Relaxed structures: ZrTi2Pt3Si3

Films of ZrTi2Pt3Si3 with (11-20) faces were cut to different thicknesses. Each has the bulk's composition, and bare surfaces. Indices refer to the conventional cell of the ordered crystal (P3m1). On the cubic axes of the simpler crystal in which Ti and Zr aren't told apart, (11-20) is of the type {110}. The in-plane lattice was held at the bulk's, and all atoms relaxed.

ZrTi2Pt3Si3 (P3m1), relaxed in r2SCAN (VASP):
{"group": "P3m1", "cell": {"a": 4.203, "c": 10.342}, "sites": [["Pt", "1a", 0, 0, 0.7589], ["Pt", "1b", "1/3", "2/3", 0.0815], ["Pt", "1c", "2/3", "1/3", 0.4064], ["Si", "1a", 0, 0, 0.0027], ["Si", "1b", "1/3", "2/3", 0.325], ["Si", "1c", "2/3", "1/3", 0.6748], ["Ti", "1b", "1/3", "2/3", 0.8365], ["Ti", "1c", "2/3", "1/3", 0.1632], ["Zr", "1a", 0, 0, 0.5009]]}

The (11-20) surface of ZrTi2Pt3Si3 (P3m1), 4.2 Å film, relaxed in r2SCAN (VASP):
18
Lattice="10.3422 0 0 0 7.2795 0 0 0 15.0902" pbc="T T F"
Zr 5.265 3.567 6.291
Ti 1.635 1.32 6.457
Si 6.887 1.254 6.515
Pt 5.977 6.178 6.541
Ti 8.441 6.254 6.526
Pt 9.418 1.278 6.753
Pt 2.578 3.63 6.773
Si 3.603 5.819 6.778
Si 0.152 3.458 6.855
Si 0.152 7.098 8.235
Si 3.603 2.18 8.312
Pt 9.418 4.917 8.337
Pt 2.578 7.27 8.317
Pt 5.977 2.538 8.55
Ti 8.441 2.615 8.564
Si 6.887 4.893 8.575
Ti 1.635 4.96 8.633
Zr 5.265 7.206 8.799

The (11-20) surface of ZrTi2Pt3Si3 (P3m1), 4.2 Å film, relaxed in PBEsol (Quantum ESPRESSO):
18
Lattice="10.2769 0 0 0 7.2363 0 0 0 15.0902" pbc="T T F"
Zr 5.236 3.556 6.311
Ti 1.631 1.295 6.489
Si 6.847 1.251 6.52
Pt 5.938 6.155 6.539
Ti 8.394 6.209 6.533
Pt 9.353 1.264 6.744
Pt 2.564 3.608 6.743
Si 0.144 3.427 6.846
Si 3.57 5.798 6.771
Si 0.144 7.045 8.244
Si 3.57 2.18 8.319
Pt 9.353 4.882 8.346
Pt 2.564 7.226 8.347
Pt 5.938 2.537 8.551
Ti 8.394 2.59 8.557
Ti 1.631 4.913 8.601
Si 6.847 4.87 8.571
Zr 5.236 7.174 8.78

The (11-20) surface of ZrTi2Pt3Si3 (P3m1), 6.3 Å film, relaxed in r2SCAN (VASP):
27
Lattice="10.3422 0 0 0 7.2795 0 0 0 17.1804" pbc="T T F"
Zr 5.224 3.527 6.315
Ti 1.689 1.236 6.514
Si 6.99 1.152 6.512
Ti 8.622 6.101 6.507
Si 3.524 5.913 6.613
Pt 6.087 6.046 6.598
Pt 9.485 1.223 6.676
Si 0.063 3.533 6.658
Pt 2.545 3.631 6.674
Si 10.303 0.024 8.59
Pt 2.456 0.096 8.59
Zr 5.101 0.102 8.59
Si 3.416 2.48 8.59
Ti 8.529 2.547 8.59
Pt 6.008 2.563 8.59
Si 6.9 4.875 8.59
Pt 9.411 4.948 8.59
Ti 1.624 4.991 8.59
Pt 9.485 1.223 10.504
Si 0.063 3.533 10.522
Pt 2.545 3.631 10.506
Si 3.524 5.913 10.567
Pt 6.087 6.046 10.582
Ti 1.689 1.236 10.666
Si 6.99 1.152 10.668
Ti 8.622 6.101 10.674
Zr 5.224 3.527 10.866

The (11-20) surface of ZrTi2Pt3Si3 (P3m1), 6.3 Å film, relaxed in PBEsol (Quantum ESPRESSO):
27
Lattice="10.2769 0 0 0 7.2363 0 0 0 17.1804" pbc="T T F"
Zr 5.191 3.512 6.325
Si 6.951 1.13 6.541
Ti 1.672 1.239 6.532
Ti 8.55 6.089 6.532
Pt 6.035 6.017 6.593
Pt 9.421 1.224 6.675
Si 0.086 3.482 6.712
Pt 2.533 3.615 6.673
Si 3.522 5.852 6.654
Si 10.23 0.026 8.59
Pt 2.445 0.09 8.59
Zr 5.071 0.109 8.59
Si 3.391 2.465 8.59
Ti 8.465 2.533 8.59
Pt 5.967 2.552 8.59
Si 6.851 4.861 8.59
Pt 9.353 4.912 8.59
Ti 1.615 4.968 8.59
Pt 9.421 1.224 10.506
Si 0.086 3.482 10.468
Pt 2.533 3.615 10.508
Si 3.522 5.852 10.526
Si 6.951 1.13 10.64
Ti 1.672 1.239 10.648
Pt 6.035 6.017 10.588
Ti 8.55 6.089 10.649
Zr 5.191 3.512 10.856

The (11-20) surface of ZrTi2Pt3Si3 (P3m1), 8.4 Å film, relaxed in r2SCAN (VASP):
36
Lattice="10.3422 0 0 0 7.2795 0 0 0 19.2705" pbc="T T F"
Zr 5.226 3.515 6.315
Si 7.018 1.126 6.527
Ti 1.699 1.213 6.52
Ti 8.645 6.082 6.507
Si 3.513 5.907 6.604
Pt 6.091 6.034 6.551
Pt 9.497 1.214 6.675
Si 0.07 3.524 6.673
Pt 2.545 3.621 6.664
Si 6.921 4.88 8.534
Si 10.307 0.023 8.597
Pt 2.474 0.057 8.594
Zr 5.126 0.061 8.564
Si 3.4 2.46 8.57
Pt 6.056 2.513 8.569
Ti 8.572 2.51 8.61
Ti 1.651 4.936 8.612
Pt 9.44 4.92 8.595
Si 6.921 1.241 10.736
Ti 1.651 1.296 10.659
Pt 9.44 1.28 10.676
Pt 2.474 3.697 10.677
Zr 5.126 3.701 10.707
Si 10.307 3.662 10.674
Si 3.4 6.1 10.7
Pt 6.056 6.152 10.701
Ti 8.572 6.15 10.661
Pt 9.497 4.854 12.595
Si 0.07 7.164 12.597
Pt 2.545 7.261 12.606
Si 3.513 2.268 12.666
Pt 6.091 2.394 12.719
Si 7.018 4.766 12.744
Ti 8.645 2.442 12.764
Ti 1.699 4.853 12.751
Zr 5.226 7.155 12.955

The (11-20) surface of ZrTi2Pt3Si3 (P3m1), 8.4 Å film, relaxed in PBEsol (Quantum ESPRESSO):
36
Lattice="10.2769 0 0 0 7.2363 0 0 0 19.2705" pbc="T T F"
Zr 5.188 3.499 6.333
Ti 1.68 1.215 6.539
Ti 8.576 6.06 6.528
Si 6.972 1.116 6.551
Si 3.505 5.86 6.645
Pt 6.042 6.003 6.563
Pt 9.432 1.208 6.688
Si 0.08 3.487 6.713
Pt 2.532 3.6 6.676
Si 6.876 4.859 8.544
Si 10.242 0.022 8.609
Pt 2.463 0.054 8.592
Zr 5.097 0.063 8.576
Si 3.381 2.444 8.584
Pt 6.018 2.499 8.571
Ti 8.519 2.492 8.622
Ti 1.646 4.904 8.62
Pt 9.383 4.888 8.594
Ti 8.519 6.111 10.649
Si 6.876 1.241 10.727
Ti 1.646 1.285 10.65
Pt 9.383 1.269 10.677
Si 10.242 3.64 10.662
Pt 2.463 3.672 10.679
Zr 5.097 3.681 10.695
Si 3.381 6.062 10.687
Pt 6.018 6.117 10.7
Si 3.505 2.242 12.626
Pt 9.432 4.826 12.583
Si 0.08 7.105 12.558
Pt 2.532 7.218 12.595
Pt 6.042 2.385 12.708
Ti 8.576 2.442 12.742
Si 6.972 4.734 12.72
Ti 1.68 4.833 12.732
Zr 5.188 7.117 12.938
